Relaxed structures: HfTa2NbC4

In HfTa2NbC4, one Ta atom in 8 (site 2 of 2) was replaced by Ti, Zr or Sn. All runs used one cell of 32 atoms, in which the atoms and the lattice relaxed.

HfTa2NbC4 (Pmm2), relaxed in HSE12:
{"group": "Pmm2", "cell": {"a": 3.172, "b": 4.485, "c": 6.362}, "sites": [["C", "1a", 0, 0, 0.5039], ["C", "1a", 0, 0, 0.9945], ["C", "1d", 0.5, 0.5, 0.2555], ["C", "1d", 0.5, 0.5, 0.7442], ["Hf", "1b", 0, 0.5, 0.0021], ["Nb", "1c", 0.5, 0, 0.2571], ["Ta", "1b", 0, 0.5, 0.4971], ["Ta", "1c", 0.5, 0, 0.7456]]}

HfTa2NbC4 (Pmm2), relaxed in HSE06:
{"group": "Pmm2", "cell": {"a": 3.175, "b": 4.489, "c": 6.367}, "sites": [["C", "1b", 0, 0.5, 0.5039], ["C", "1b", 0, 0.5, 0.9947], ["C", "1c", 0.5, 0, 0.2556], ["C", "1c", 0.5, 0, 0.7441], ["Hf", "1a", 0, 0, 0.002], ["Nb", "1d", 0.5, 0.5, 0.2566], ["Ta", "1a", 0, 0, 0.4972], ["Ta", "1d", 0.5, 0.5, 0.7459]]}

Ti substituting for Ta (site 2 of 2) in HfTa2NbC4 (Pmm2), 1 in 8, relaxed in r2SCAN:
{"group": "Fmm2", "cell": {"a": 8.996, "b": 12.714, "c": 12.759}, "sites": [["C", "8b", 0.25, 0.25, 0.0027], ["C", "8b", 0.25, 0.25, 0.2472], ["C", "8c", 0, 0.1241, 0.128], ["C", "8c", 0, 0.1249, 0.3722], ["C", "8c", 0, 0.125, 0.8722], ["C", "8c", 0, 0.1251, 0.6271], ["C", "8d", 0.2497, 0, 0.5027], ["C", "8d", 0.2499, 0, 0.2467], ["Hf", "16e", 0.2497, 0.1246, 0.3754], ["Nb", "4a", 0, 0, 0.0033], ["Nb", "4a", 0, 0, 0.5008], ["Nb", "8c", 0, 0.2495, 0.5025], ["Ta", "4a", 0, 0, 0.7479], ["Ta", "8c", 0, 0.2485, 0.2492], ["Ta", "16e", 0.2481, 0.1245, 0.1242], ["Ti", "4a", 0, 0, 0.2488]]}

Ti substituting for Ta (site 2 of 2) in HfTa2NbC4 (Pmm2), 1 in 8, relaxed in PBEsol:
{"group": "Fmm2", "cell": {"a": 8.942, "b": 12.634, "c": 12.677}, "sites": [["C", "8b", 0.25, 0.25, 0.0027], ["C", "8b", 0.25, 0.25, 0.2472], ["C", "8c", 0, 0.1239, 0.1277], ["C", "8c", 0, 0.1246, 0.3725], ["C", "8c", 0, 0.125, 0.8728], ["C", "8c", 0, 0.1251, 0.6267], ["C", "8d", 0.2494, 0, 0.2468], ["C", "8d", 0.2498, 0, 0.5027], ["Hf", "16e", 0.2496, 0.1247, 0.3753], ["Nb", "4a", 0, 0, 0.0028], ["Nb", "4a", 0, 0, 0.5004], ["Nb", "8c", 0, 0.2498, 0.502], ["Ta", "4a", 0, 0, 0.7485], ["Ta", "8c", 0, 0.2485, 0.2493], ["Ta", "16e", 0.2486, 0.1246, 0.1244], ["Ti", "4a", 0, 0, 0.2489]]}

Ti substituting for Ta (site 2 of 2) in HfTa2NbC4 (Pmm2), 1 in 8, relaxed in HSE12:
{"group": "Fmm2", "cell": {"a": 8.949, "b": 12.663, "c": 12.714}, "sites": [["C", "8b", 0.25, 0.25, 0.2529], ["C", "8b", 0.25, 0.25, 0.4972], ["C", "8c", 0, 0.1237, 0.3719], ["C", "8c", 0, 0.1245, 0.1279], ["C", "8c", 0, 0.125, 0.6276], ["C", "8c", 0, 0.1251, 0.8731], ["C", "8d", 0.2491, 0, 0.2534], ["C", "8d", 0.2496, 0, 0.9973], ["Hf", "16e", 0.2498, 0.1247, 0.1245], ["Nb", "4a", 0, 0, 0.4964], ["Nb", "4a", 0, 0, 0.9984], ["Nb", "8c", 0, 0.2495, 0.9971], ["Ta", "4a", 0, 0, 0.7526], ["Ta", "8c", 0, 0.2487, 0.2513], ["Ta", "16e", 0.2483, 0.1246, 0.376], ["Ti", "4a", 0, 0, 0.2513]]}

Ti substituting for Ta (site 2 of 2) in HfTa2NbC4 (Pmm2), 1 in 8, relaxed in HSE06:
{"group": "Fmm2", "cell": {"a": 8.961, "b": 12.672, "c": 12.722}, "sites": [["C", "8b", 0.25, 0.25, 0.0028], ["C", "8b", 0.25, 0.25, 0.2471], ["C", "8c", 0, 0.1237, 0.128], ["C", "8c", 0, 0.1246, 0.3722], ["C", "8c", 0, 0.125, 0.8725], ["C", "8c", 0, 0.1251, 0.6268], ["C", "8d", 0.2492, 0, 0.2466], ["C", "8d", 0.2497, 0, 0.5028], ["Hf", "16e", 0.2497, 0.1247, 0.3755], ["Nb", "4a", 0, 0, 0.0035], ["Nb", "4a", 0, 0, 0.5013], ["Nb", "8c", 0, 0.2495, 0.5027], ["Ta", "4a", 0, 0, 0.7476], ["Ta", "8c", 0, 0.2486, 0.2488], ["Ta", "16e", 0.2484, 0.1246, 0.1241], ["Ti", "4a", 0, 0, 0.2487]]}

Zr substituting for Ta (site 2 of 2) in HfTa2NbC4 (Pmm2), 1 in 8, relaxed in r2SCAN:
{"group": "Fmm2", "cell": {"a": 9.039, "b": 12.778, "c": 12.812}, "sites": [["C", "8b", 0.25, 0.25, 0.0028], ["C", "8b", 0.25, 0.25, 0.2471], ["C", "8c", 0, 0.1249, 0.8723], ["C", "8c", 0, 0.1252, 0.6272], ["C", "8c", 0, 0.1274, 0.1249], ["C", "8c", 0, 0.1282, 0.3749], ["C", "8d", 0.245, 0, 0.7469], ["C", "8d", 0.2496, 0, 0.0027], ["Hf", "16e", 0.2493, 0.1252, 0.876], ["Nb", "4a", 0, 0, 0.0018], ["Nb", "4a", 0, 0, 0.5021], ["Nb", "8c", 0, 0.2494, 0.5023], ["Ta", "4a", 0, 0, 0.7478], ["Ta", "8c", 0, 0.2499, 0.7491], ["Ta", "16e", 0.2489, 0.1251, 0.6237], ["Zr", "4a", 0, 0, 0.2491]]}

Zr substituting for Ta (site 2 of 2) in HfTa2NbC4 (Pmm2), 1 in 8, relaxed in PBEsol:
{"group": "Fmm2", "cell": {"a": 8.985, "b": 12.695, "c": 12.73}, "sites": [["C", "8b", 0.25, 0.25, 0.0028], ["C", "8b", 0.25, 0.25, 0.2471], ["C", "8c", 0, 0.125, 0.8729], ["C", "8c", 0, 0.1251, 0.6267], ["C", "8c", 0, 0.1272, 0.1246], ["C", "8c", 0, 0.1279, 0.3753], ["C", "8d", 0.2452, 0, 0.7469], ["C", "8d", 0.2498, 0, 0.0027], ["Hf", "16e", 0.2494, 0.1252, 0.8759], ["Nb", "4a", 0, 0, 0.0013], ["Nb", "4a", 0, 0, 0.5017], ["Nb", "8c", 0, 0.2498, 0.5017], ["Ta", "4a", 0, 0, 0.7485], ["Ta", "8c", 0, 0.2499, 0.7492], ["Ta", "16e", 0.2493, 0.1251, 0.6239], ["Zr", "4a", 0, 0, 0.2492]]}

Zr substituting for Ta (site 2 of 2) in HfTa2NbC4 (Pmm2), 1 in 8, relaxed in HSE12:
{"group": "Fmm2", "cell": {"a": 8.996, "b": 12.726, "c": 12.764}, "sites": [["C", "8b", 0.25, 0.25, 0.2531], ["C", "8b", 0.25, 0.25, 0.4971], ["C", "8c", 0, 0.1249, 0.6274], ["C", "8c", 0, 0.1252, 0.8731], ["C", "8c", 0, 0.1272, 0.3753], ["C", "8c", 0, 0.1282, 0.125], ["C", "8d", 0.2453, 0, 0.7531], ["C", "8d", 0.2493, 0, 0.4972], ["Hf", "16e", 0.2493, 0.1251, 0.6239], ["Nb", "4a", 0, 0, 0.4977], ["Nb", "4a", 0, 0, 0.9974], ["Nb", "8c", 0, 0.2493, 0.9972], ["Ta", "4a", 0, 0, 0.7529], ["Ta", "8c", 0, 0.2499, 0.7513], ["Ta", "16e", 0.2485, 0.1251, 0.8765], ["Zr", "4a", 0, 0, 0.2509]]}

Zr substituting for Ta (site 2 of 2) in HfTa2NbC4 (Pmm2), 1 in 8, relaxed in HSE06:
{"group": "Fmm2", "cell": {"a": 9.006, "b": 12.735, "c": 12.773}, "sites": [["C", "8b", 0.25, 0.25, 0.0029], ["C", "8b", 0.25, 0.25, 0.2469], ["C", "8c", 0, 0.1249, 0.8726], ["C", "8c", 0, 0.1252, 0.6268], ["C", "8c", 0, 0.1272, 0.1247], ["C", "8c", 0, 0.1282, 0.3751], ["C", "8d", 0.2453, 0, 0.7468], ["C", "8d", 0.2495, 0, 0.0028], ["Hf", "16e", 0.2493, 0.1252, 0.8761], ["Nb", "4a", 0, 0, 0.0021], ["Nb", "4a", 0, 0, 0.5024], ["Nb", "8c", 0, 0.2493, 0.5026], ["Ta", "4a", 0, 0, 0.7474], ["Ta", "8c", 0, 0.2499, 0.7488], ["Ta", "16e", 0.2489, 0.1251, 0.6236], ["Zr", "4a", 0, 0, 0.2491]]}

Sn substituting for Ta (site 2 of 2) in HfTa2NbC4 (Pmm2), 1 in 8, relaxed in r2SCAN:
{"group": "Fmm2", "cell": {"a": 9.047, "b": 12.795, "c": 12.815}, "sites": [["C", "8b", 0.25, 0.25, 0.2531], ["C", "8b", 0.25, 0.25, 0.4981], ["C", "8c", 0, 0.1248, 0.627], ["C", "8c", 0, 0.1252, 0.8725], ["C", "8c", 0, 0.1265, 0.3742], ["C", "8c", 0, 0.1283, 0.1247], ["C", "8d", 0.2465, 0, 0.7547], ["C", "8d", 0.2488, 0, 0.4977], ["Hf", "16e", 0.2496, 0.1256, 0.1239], ["Nb", "4a", 0, 0, 0.4992], ["Nb", "4a", 0, 0, 0.9927], ["Nb", "8c", 0, 0.2499, 0.998], ["Sn", "4a", 0, 0, 0.2474], ["Ta", "4a", 0, 0, 0.7499], ["Ta", "8c", 0, 0.2468, 0.7526], ["Ta", "16e", 0.2432, 0.1263, 0.8775]]}

Sn substituting for Ta (site 2 of 2) in HfTa2NbC4 (Pmm2), 1 in 8, relaxed in PBEsol:
{"group": "Fmm2", "cell": {"a": 8.991, "b": 12.718, "c": 12.741}, "sites": [["C", "8b", 0.25, 0.25, 0.2531], ["C", "8b", 0.25, 0.25, 0.498], ["C", "8c", 0, 0.1249, 0.6266], ["C", "8c", 0, 0.1251, 0.8731], ["C", "8c", 0, 0.1264, 0.3746], ["C", "8c", 0, 0.1284, 0.1241], ["C", "8d", 0.2463, 0, 0.7547], ["C", "8d", 0.2492, 0, 0.4976], ["Hf", "16e", 0.2499, 0.1257, 0.124], ["Nb", "4a", 0, 0, 0.5006], ["Nb", "4a", 0, 0, 0.9936], ["Nb", "8c", 0, 0.2498, 0.9981], ["Sn", "4a", 0, 0, 0.2472], ["Ta", "4a", 0, 0, 0.7503], ["Ta", "8c", 0, 0.2466, 0.7517], ["Ta", "16e", 0.2449, 0.1263, 0.8774]]}

Sn substituting for Ta (site 2 of 2) in HfTa2NbC4 (Pmm2), 1 in 8, relaxed in HSE12:
{"group": "Fmm2", "cell": {"a": 9.008, "b": 12.748, "c": 12.754}, "sites": [["C", "8b", 0.25, 0.25, 0.2532], ["C", "8b", 0.25, 0.25, 0.4982], ["C", "8c", 0, 0.1242, 0.6264], ["C", "8c", 0, 0.125, 0.8727], ["C", "8c", 0, 0.1265, 0.3748], ["C", "8c", 0, 0.1284, 0.1242], ["C", "8d", 0.2472, 0, 0.7548], ["C", "8d", 0.2474, 0, 0.4977], ["Hf", "16e", 0.2497, 0.1256, 0.1241], ["Nb", "4a", 0, 0, 0.4967], ["Nb", "4a", 0, 0, 0.9919], ["Nb", "8c", 0, 0.2489, 0.9977], ["Sn", "4a", 0, 0, 0.2468], ["Ta", "4a", 0, 0, 0.7507], ["Ta", "8c", 0, 0.2473, 0.7541], ["Ta", "16e", 0.2413, 0.1265, 0.8775]]}

Sn substituting for Ta (site 2 of 2) in HfTa2NbC4 (Pmm2), 1 in 8, relaxed in HSE06:
{"group": "Fmm2", "cell": {"a": 9.015, "b": 12.758, "c": 12.77}, "sites": [["C", "8b", 0.25, 0.25, 0.2532], ["C", "8b", 0.25, 0.25, 0.4981], ["C", "8c", 0, 0.1245, 0.6265], ["C", "8c", 0, 0.1251, 0.8728], ["C", "8c", 0, 0.1265, 0.3747], ["C", "8c", 0, 0.1284, 0.1242], ["C", "8d", 0.2469, 0, 0.7548], ["C", "8d", 0.248, 0, 0.4976], ["Hf", "16e", 0.2497, 0.1256, 0.124], ["Nb", "4a", 0, 0, 0.4977], ["Nb", "4a", 0, 0, 0.9923], ["Nb", "8c", 0, 0.2493, 0.9979], ["Sn", "4a", 0, 0, 0.2469], ["Ta", "4a", 0, 0, 0.7504], ["Ta", "8c", 0, 0.2471, 0.7536], ["Ta", "16e", 0.2423, 0.1264, 0.8775]]}
